Relaxed structures: AuInSn2

The outermost plane of In on both faces of a (110) film of AuInSn2 was replaced by Cu, Pd or Ag. The film has 12 atoms in its cell. They relaxed, at the in-plane lattice that an earlier step gave it.

A (110) film of AuInSn2, about 7 Å thick (on the ordered crystal's own axes), relaxed in PBEsol (VASP):
12
Lattice="8.1342 0 0 0 4.8061 0 0 0 17.8384" pbc="T T F"
In 0 0 6.396
Sn 2.501 2.403 6.424
Sn 5.634 2.403 6.424
Au 4.067 0 6.754
Sn 2.192 0 8.919
Sn 5.942 0 8.919
In 0 2.403 8.919
Au 4.067 2.403 8.919
Au 4.067 0 11.084
In 0 0 11.442
Sn 2.501 2.403 11.415
Sn 5.634 2.403 11.415

A (110) film of AuInSn2, about 7 Å thick (on the ordered crystal's own axes), relaxed in WC (SIESTA):
12
Lattice="8.1342 0 0 0 4.8061 0 0 0 17.8384" pbc="T T F"
In 0 0 6.319
Sn 2.472 2.403 6.371
Sn 5.663 2.403 6.371
Au 4.067 0 6.742
Sn 2.163 0 8.919
Sn 5.971 0 8.919
In 0 2.403 8.919
Au 4.067 2.403 8.919
Au 4.067 0 11.097
In 0 0 11.519
Sn 2.472 2.403 11.468
Sn 5.663 2.403 11.468

A (110) film of AuInSn2, about 7 Å thick (on the ordered crystal's own axes), with Cu for the outermost In, relaxed in PBEsol (VASP):
12
Lattice="8.1342 0 0 0 4.8061 0 0 0 18.0229" pbc="T T F"
Sn 2.452 2.403 6.597
Sn 5.683 2.403 6.597
Au 4.067 0 6.678
Cu 0 0 7.772
Sn 2.348 0 9.011
Sn 5.786 0 9.011
In 0 2.403 9.011
Au 4.067 2.403 9.011
Cu 0 0 10.251
Au 4.067 0 11.345
Sn 2.452 2.403 11.426
Sn 5.683 2.403 11.426

A (110) film of AuInSn2, about 7 Å thick (on the ordered crystal's own axes), with Cu for the outermost In, relaxed in WC (SIESTA):
12
Lattice="8.1342 0 0 0 4.8061 0 0 0 18.0229" pbc="T T F"
Sn 2.395 2.403 6.549
Sn 5.739 2.403 6.549
Au 4.067 0 6.662
Cu 0 0 7.705
Sn 2.346 0 9.011
Sn 5.788 0 9.011
In 0 2.403 9.011
Au 4.067 2.403 9.011
Cu 0 0 10.318
Au 4.067 0 11.361
Sn 2.395 2.403 11.474
Sn 5.739 2.403 11.474

A (110) film of AuInSn2, about 7 Å thick (on the ordered crystal's own axes), with Pd for the outermost In, relaxed in PBEsol (VASP):
12
Lattice="8.1342 0 0 0 4.8061 0 0 0 18.0229" pbc="T T F"
Sn 2.436 2.403 6.553
Sn 5.698 2.403 6.553
Au 4.067 0 6.785
Pd 0 0 7.598
Sn 2.281 0 9.011
Sn 5.853 0 9.011
In 0 2.403 9.011
Au 4.067 2.403 9.011
Pd 0 0 10.425
Au 4.067 0 11.238
Sn 2.436 2.403 11.47
Sn 5.698 2.403 11.47

A (110) film of AuInSn2, about 7 Å thick (on the ordered crystal's own axes), with Pd for the outermost In, relaxed in WC (SIESTA):
12
Lattice="8.1342 0 0 0 4.8061 0 0 0 18.0229" pbc="T T F"
Sn 2.382 2.403 6.511
Sn 5.752 2.403 6.511
Au 4.067 0 6.75
Pd 0 0 7.547
Sn 2.276 0 9.011
Sn 5.859 0 9.011
In 0 2.403 9.011
Au 4.067 2.403 9.011
Pd 0 0 10.476
Au 4.067 0 11.273
Sn 2.382 2.403 11.511
Sn 5.752 2.403 11.511

A (110) film of AuInSn2, about 7 Å thick (on the ordered crystal's own axes), with Ag for the outermost In, relaxed in PBEsol (VASP):
12
Lattice="8.1342 0 0 0 4.8061 0 0 0 18.0229" pbc="T T F"
Au 4.067 0 6.439
Sn 2.499 2.403 6.531
Sn 5.635 2.403 6.531
Ag 0 0 7.419
Sn 2.439 0 9.011
Sn 5.695 0 9.011
In 0 2.403 9.011
Au 4.067 2.403 9.011
Ag 0 0 10.604
Sn 2.499 2.403 11.492
Sn 5.635 2.403 11.492
Au 4.067 0 11.584

A (110) film of AuInSn2, about 7 Å thick (on the ordered crystal's own axes), with Ag for the outermost In, relaxed in WC (SIESTA):
12
Lattice="8.1342 0 0 0 4.8061 0 0 0 18.0229" pbc="T T F"
Sn 2.429 2.403 6.491
Sn 5.705 2.403 6.491
Au 4.067 0 6.618
Ag 0 0 7.242
Sn 2.326 0 9.011
Sn 5.808 0 9.011
In 0 2.403 9.011
Au 4.067 2.403 9.011
Ag 0 0 10.781
Au 4.067 0 11.405
Sn 2.429 2.403 11.532
Sn 5.705 2.403 11.532
